Relaxed structures: SnGe3Se4

The Ge and Sn atoms of SnGe3Se4 were arranged in different patterns on the sites that they share. All patterns used one cell of 16 atoms with 8 of these sites, and the atoms and the lattice relaxed.

SnGe3Se4 (Pm), relaxed in rev-vdW-DF2 (VASP):
{"group": "Pm", "cell": {"a": 4.442, "b": 3.953, "c": 11.121, "beta": 90.34}, "sites": [["Ge", "1a", 0.1177, 0, 0.128], ["Ge", "1a", 0.38, 0, 0.6187], ["Ge", "1b", 0.6237, 0.5, 0.3794], ["Se", "1a", 0.0064, 0, 0.3541], ["Se", "1a", 0.4725, 0, 0.848], ["Se", "1b", 0.5012, 0.5, 0.1487], ["Se", "1b", 0.9938, 0.5, 0.6367], ["Sn", "1b", 0.9048, 0.5, 0.8866]]}
